Relaxed structures: NiCu

Films of NiCu with (110) faces were cut to different thicknesses. Each has the bulk's composition, and bare surfaces. Indices refer to the conventional cell of the ordered crystal (P4/mmm). On the cubic axes of the simpler crystal in which Ni and Cu aren't told apart, (110) is of the type {100}. The in-plane lattice was held at the bulk's, and all atoms relaxed.

The (110) surface of NiCu (P4/mmm), 3.5 Å film, spin-polarized, relaxed in PBEsol (GPAW):
4
Lattice="3.5554 0 0 0 3.4939 0 0 0 14.7441" pbc="T T F"
Cu 0 1.747 6.49
Ni 1.778 0 6.587
Ni 1.778 1.747 8.157
Cu 0 0 8.254

The (110) surface of NiCu (P4/mmm), 3.5 Å film, spin-polarized, relaxed in WC (SIESTA):
4
Lattice="3.5486 0 0 0 3.4893 0 0 0 14.7441" pbc="T T F"
Cu 0 1.745 6.49
Ni 1.774 0 6.588
Ni 1.774 1.745 8.156
Cu 0 0 8.254

The (110) surface of NiCu (P4/mmm), 7.0 Å film, relaxed in PBEsol (GPAW):
8
Lattice="3.5554 0 0 0 3.4939 0 0 0 18.2323" pbc="T T F"
Cu 0 1.747 6.485
Ni 1.778 0 6.58
Cu 0 0 8.242
Ni 1.778 1.747 8.229
Ni 1.778 0 10.003
Cu 0 1.747 9.991
Cu 0 0 11.747
Ni 1.778 1.747 11.652

The (110) surface of NiCu (P4/mmm), 7.0 Å film, relaxed in WC (SIESTA):
8
Lattice="3.5486 0 0 0 3.4893 0 0 0 18.2323" pbc="T T F"
Cu 0 1.745 6.495
Ni 1.774 0 6.589
Cu 0 0 8.247
Ni 1.774 1.745 8.235
Ni 1.774 0 9.997
Cu 0 1.745 9.985
Ni 1.774 1.745 11.643
Cu 0 0 11.737

The (110) surface of NiCu (P4/mmm), 10.5 Å film, relaxed in PBEsol (GPAW):
12
Lattice="3.5554 0 0 0 3.4939 0 0 0 21.7205" pbc="T T F"
Cu 0 1.747 6.48
Ni 1.778 0 6.565
Cu 0 0 8.237
Ni 1.778 1.747 8.221
Ni 1.778 0 9.992
Cu 0 1.747 9.984
Cu 0 0 11.736
Ni 1.778 1.747 11.729
Ni 1.778 0 13.5
Cu 0 1.747 13.484
Cu 0 0 15.241
Ni 1.778 1.747 15.155

The (110) surface of NiCu (P4/mmm), 10.5 Å film, relaxed in WC (SIESTA):
12
Lattice="3.5486 0 0 0 3.4893 0 0 0 21.7205" pbc="T T F"
Cu 0 1.745 6.497
Ni 1.774 0 6.583
Ni 1.774 1.745 8.236
Cu 0 0 8.25
Ni 1.774 0 9.995
Cu 0 1.745 9.989
Cu 0 0 11.732
Ni 1.774 1.745 11.726
Ni 1.774 0 13.485
Cu 0 1.745 13.47
Ni 1.774 1.745 15.138
Cu 0 0 15.224

The (110) surface of NiCu (P4/mmm), 14.0 Å film, relaxed in PBEsol (GPAW):
16
Lattice="3.5554 0 0 0 3.4939 0 0 0 25.2088" pbc="T T F"
Cu 0 1.747 6.476
Ni 1.778 0 6.564
Cu 0 0 8.233
Ni 1.778 1.747 8.22
Ni 1.778 0 9.983
Cu 0 1.747 9.983
Cu 0 0 11.732
Ni 1.778 1.747 11.724
Ni 1.778 0 13.485
Cu 0 1.747 13.477
Cu 0 0 15.226
Ni 1.778 1.747 15.226
Ni 1.778 0 16.989
Cu 0 1.747 16.975
Ni 1.778 1.747 18.645
Cu 0 0 18.733

The (110) surface of NiCu (P4/mmm), 14.0 Å film, relaxed in WC (SIESTA):
16
Lattice="3.5486 0 0 0 3.4893 0 0 0 25.2088" pbc="T T F"
Cu 0 1.745 6.502
Ni 1.774 0 6.59
Ni 1.774 1.745 8.245
Cu 0 0 8.255
Ni 1.774 0 9.997
Cu 0 1.745 9.994
Cu 0 0 11.736
Ni 1.774 1.745 11.729
Ni 1.774 0 13.479
Cu 0 1.745 13.473
Cu 0 0 15.214
Ni 1.774 1.745 15.211
Ni 1.774 0 16.964
Cu 0 1.745 16.954
Ni 1.774 1.745 18.619
Cu 0 0 18.707
